Computed properties of NbVIr2 (P4/mmm)

The starting structure is a calculated one from the Alexandria database (agm001143099).

Method
Structure relaxed by r2SCAN in our DFT code. Relaxed separately: PBEsol (our DFT code).

Computing times, on virtual CPUs of a shared AMD EPYC server
Method | k-points | One run
r2SCAN (our DFT code) | 14×14×5 | 33 s on 1 CPU
r2SCAN (VASP) | 14×14×5 | not given
PBEsol (our DFT code) | 14×14×5 | 23 s on 1 CPU
SCAN (VASP) | 14×14×5 | not given
TM (VASP) | 14×14×5 | not given
HSE06 (our DFT code) | 11×11×4 | 55 s on 2 CPUs
RPA@r2SCAN (VASP) | n/a | not given
One run is the wall time to compute the 4-atom cell from scratch, at fixed geometry with those k-points, plus any analysis of its bands, orbitals and charges, which differs between methods. The RPA's time for a cell covers about twenty starts of its program, on the primitive cell and several k-meshes, which count as one run.

The plasma energy is the unscreened one, from the bands' slopes on the Fermi surface, which was sampled on a fine grid of its own, and not on the k-mesh. It is not the plasmon's energy, which is shifted by transitions between bands. Among metals that have been measured, Drude fits to optical data mostly come within 10% of such values for simple and noble metals. They are up to about 40% lower for transition metals and their compounds, and lower still for strongly correlated ones. The mean over directions is a root mean square, and can be far from the value in any one direction: here the values in the basal plane and along c differ by a factor of up to 1.7. Spin-orbit coupling can matter with Ir: in tests on metals with 5d elements, it lowered the plasma energy by 5% typically and 17% at most. The product ρλ of resistivity and mean free path follows from the Fermi surface alone, which was sampled on a fine grid of its own, and not on the k-mesh. It assumes one mean free path λ for all electrons, and gives neither ρ nor λ by itself. The smaller it is, the less resistivity a thin film's or wire's surfaces add. As a guide to real films it is rough: among metals that have been measured, fits to resistivity against thickness match it for some, and are larger for most, at times tenfold. The mean over directions is a harmonic one, and can be far from the value in any one direction: here the values in the basal plane and along c differ by a factor of up to 3.3. Spin-orbit coupling can matter with Ir: in tests on W and Pt, it raised ρλ by 10 to 25%.

Properties
Property | Method and value
Formation energy (eV/atom) | r2SCAN gives −0.594, PBEsol gives −0.533
Volume per atom (Å³) | r2SCAN gives 14.72, PBEsol gives 14.47
Drude plasma energy (mean over directions), in eV | r2SCAN gives 6.22, PBEsol gives 6.39
Resistivity times mean free path, ρλ (mean over directions), in 10⁻¹⁶ Ω m² | r2SCAN gives 7.26, PBEsol gives 6.82

It has no band gap in r2SCAN, and the states at the Fermi level are mainly V d and Ir d. It has none in HSE06 either.

Stability
At 0 K, PBEsol finds an imaginary vibration in a supercell of 200 atoms, which may only come from too few k-points. The RPA's numerical error is about 5 meV per atom in a crystal with a clear gap and 15 in one without, or at times three times that, so it doesn't resolve smaller differences. In RPA@r2SCAN (VASP), at the r2SCAN geometry, this crystal's formation energy from the elements is −0.569 eV/atom.

Structure
The crystal is tetragonal (P4/mmm). Its primitive cell in extended XYZ format, in Å:
4
Lattice="2.8187 0 0 0 2.8187 0 0 0 7.409" pbc="T T T"
V 0 0 3.705
Nb 0 0 0
Ir 1.409 1.409 2.028
Ir 1.409 1.409 5.381